Relaxed structures: NbRhPtCu

In NbRhPtCu, one Rh atom in 8 was replaced by Fe or Pd. All runs used one cell of 32 atoms, in which the atoms and the lattice relaxed.

NbRhPtCu (I-4m2), relaxed in PBEsol:
{"group": "I-4m2", "cell": {"a": 3.902, "c": 7.478}, "sites": [["Cu", "2b", 0, 0, 0.5], ["Nb", "2a", 0, 0, 0], ["Pt", "2d", 0, 0.5, 0.75], ["Rh", "2c", 0, 0.5, 0.25]]}

NbRhPtCu (I-4m2), relaxed in r2SCAN+rVV10:
{"group": "I-4m2", "cell": {"a": 3.92, "c": 7.464}, "sites": [["Cu", "2b", 0, 0, 0.5], ["Nb", "2a", 0, 0, 0], ["Pt", "2d", 0, 0.5, 0.75], ["Rh", "2c", 0, 0.5, 0.25]]}

NbRhPtCu (I-4m2), relaxed in HSE06:
{"group": "I-4m2", "cell": {"a": 3.932, "c": 7.435}, "sites": [["Cu", "2b", 0, 0, 0.5], ["Nb", "2a", 0, 0, 0], ["Pt", "2d", 0, 0.5, 0.75], ["Rh", "2c", 0, 0.5, 0.25]]}

Fe substituting for Rh in NbRhPtCu (I-4m2), 1 in 8, spin-polarized, relaxed in r2SCAN:
{"group": "I-4m2", "cell": {"a": 7.845, "c": 15.014}, "sites": [["Cu", "8i", 0, 0.2453, 0.1239], ["Cu", "8i", 0, 0.249, 0.6251], ["Fe", "2a", 0, 0, 0], ["Nb", "8i", 0, 0.2504, 0.375], ["Nb", "8i", 0, 0.2526, 0.8741], ["Pt", "2c", 0, 0.5, 0.25], ["Pt", "2d", 0, 0.5, 0.75], ["Pt", "4e", 0, 0, 0.2498], ["Pt", "8g", 0.2472, 0.2472, 0], ["Rh", "2b", 0, 0, 0.5], ["Rh", "4f", 0, 0.5, 0.0005], ["Rh", "8h", 0.2495, 0.2505, 0.25]]}

Fe substituting for Rh in NbRhPtCu (I-4m2), 1 in 8, spin-polarized, relaxed in PBEsol:
{"group": "I-4m2", "cell": {"a": 7.788, "c": 14.936}, "sites": [["Cu", "8i", 0, 0.2467, 0.1235], ["Cu", "8i", 0, 0.2502, 0.6252], ["Fe", "2a", 0, 0, 0], ["Nb", "8i", 0, 0.248, 0.8761], ["Nb", "8i", 0, 0.2501, 0.3749], ["Pt", "2c", 0, 0.5, 0.25], ["Pt", "2d", 0, 0.5, 0.75], ["Pt", "4e", 0, 0, 0.2503], ["Pt", "8g", 0.2477, 0.2477, 0], ["Rh", "2b", 0, 0, 0.5], ["Rh", "4f", 0, 0.5, 0.5001], ["Rh", "8h", 0.2498, 0.2502, 0.25]]}

Fe substituting for Rh in NbRhPtCu (I-4m2), 1 in 8, spin-polarized, relaxed in r2SCAN+rVV10:
{"group": "I-4m2", "cell": {"a": 7.816, "c": 14.98}, "sites": [["Cu", "8i", 0, 0.2454, 0.124], ["Cu", "8i", 0, 0.2491, 0.6251], ["Fe", "2a", 0, 0, 0], ["Nb", "8i", 0, 0.2505, 0.375], ["Nb", "8i", 0, 0.2524, 0.8742], ["Pt", "2c", 0, 0.5, 0.25], ["Pt", "2d", 0, 0.5, 0.75], ["Pt", "4e", 0, 0, 0.2499], ["Pt", "8g", 0.2472, 0.2472, 0], ["Rh", "2b", 0, 0, 0.5], ["Rh", "4f", 0, 0.5, 0.0005], ["Rh", "8h", 0.2495, 0.2505, 0.25]]}

Pd substituting for Rh in NbRhPtCu (I-4m2), 1 in 8, relaxed in r2SCAN:
{"group": "I-4m2", "cell": {"a": 7.864, "c": 15.009}, "sites": [["Cu", "8i", 0, 0.2492, 0.625], ["Cu", "8i", 0, 0.2493, 0.1255], ["Nb", "8i", 0, 0.2504, 0.3751], ["Nb", "8i", 0, 0.2538, 0.8736], ["Pd", "2a", 0, 0, 0], ["Pt", "2c", 0, 0.5, 0.25], ["Pt", "2d", 0, 0.5, 0.75], ["Pt", "4e", 0, 0, 0.2493], ["Pt", "8g", 0.2499, 0.2499, 0], ["Rh", "2b", 0, 0, 0.5], ["Rh", "4f", 0, 0.5, 0.0007], ["Rh", "8h", 0.2499, 0.2501, 0.25]]}

Pd substituting for Rh in NbRhPtCu (I-4m2), 1 in 8, relaxed in PBEsol:
{"group": "I-4m2", "cell": {"a": 7.803, "c": 14.992}, "sites": [["Cu", "8i", 0, 0.2493, 0.625], ["Cu", "8i", 0, 0.2494, 0.1255], ["Nb", "8i", 0, 0.2504, 0.3751], ["Nb", "8i", 0, 0.2536, 0.8737], ["Pd", "2a", 0, 0, 0], ["Pt", "2c", 0, 0.5, 0.25], ["Pt", "2d", 0, 0.5, 0.75], ["Pt", "4e", 0, 0, 0.2494], ["Pt", "8g", 0.2499, 0.2499, 0], ["Rh", "2b", 0, 0, 0.5], ["Rh", "4f", 0, 0.5, 0.0006], ["Rh", "8h", 0.2498, 0.2502, 0.25]]}

Pd substituting for Rh in NbRhPtCu (I-4m2), 1 in 8, relaxed in r2SCAN+rVV10:
{"group": "I-4m2", "cell": {"a": 7.835, "c": 14.975}, "sites": [["Cu", "8i", 0, 0.2493, 0.625], ["Cu", "8i", 0, 0.2493, 0.1254], ["Nb", "8i", 0, 0.2504, 0.3751], ["Nb", "8i", 0, 0.2537, 0.8737], ["Pd", "2a", 0, 0, 0], ["Pt", "2c", 0, 0.5, 0.25], ["Pt", "2d", 0, 0.5, 0.75], ["Pt", "4e", 0, 0, 0.2493], ["Pt", "8g", 0.2499, 0.2499, 0], ["Rh", "2b", 0, 0, 0.5], ["Rh", "4f", 0, 0.5, 0.0007], ["Rh", "8h", 0.2499, 0.2501, 0.25]]}

Pd substituting for Rh in NbRhPtCu (I-4m2), 1 in 8, relaxed in HSE06:
{"group": "I-4m2", "cell": {"a": 7.861, "c": 14.914}, "sites": [["Cu", "8i", 0, 0.2492, 0.1254], ["Cu", "8i", 0, 0.2492, 0.625], ["Nb", "8i", 0, 0.2505, 0.3752], ["Nb", "8i", 0, 0.2541, 0.8734], ["Pd", "2a", 0, 0, 0], ["Pt", "2c", 0, 0.5, 0.25], ["Pt", "2d", 0, 0.5, 0.75], ["Pt", "4e", 0, 0, 0.2494], ["Pt", "8g", 0.2499, 0.2499, 0], ["Rh", "2b", 0, 0, 0.5], ["Rh", "4f", 0, 0.5, 0.0007], ["Rh", "8h", 0.2499, 0.2501, 0.25]]}
